Relaxed structures: FeIr2Al4

In FeIr2Al4, a fraction x of the Fe atoms was replaced by Cu. Every composition used one cell of 14 atoms with 2 of these sites, and the atoms and the lattice relaxed.

FeCuIr4Al8 (Pmmm), relaxed in PBEsol (GPAW):
{"group": "Pmmm", "cell": {"a": 5.823, "b": 5.877, "c": 5.933}, "sites": [["Al", "8A", 0.2556, 0.2427, 0.2523], ["Cu", "1a", 0, 0, 0], ["Fe", "1d", 0.5, 0, 0.5], ["Ir", "1c", 0, 0, 0.5], ["Ir", "1e", 0, 0.5, 0], ["Ir", "1f", 0.5, 0.5, 0], ["Ir", "1h", 0.5, 0.5, 0.5]]}

CuIr2Al4 (P4/mmm), relaxed in PBEsol (GPAW):
{"group": "P4/mmm", "cell": {"a": 5.876, "c": 5.994}, "sites": [["Al", "8r", 0.251, 0.251, 0.2495], ["Cu", "2f", 0, 0.5, 0], ["Ir", "1b", 0, 0, 0.5], ["Ir", "1c", 0.5, 0.5, 0], ["Ir", "2e", 0, 0.5, 0.5]]}
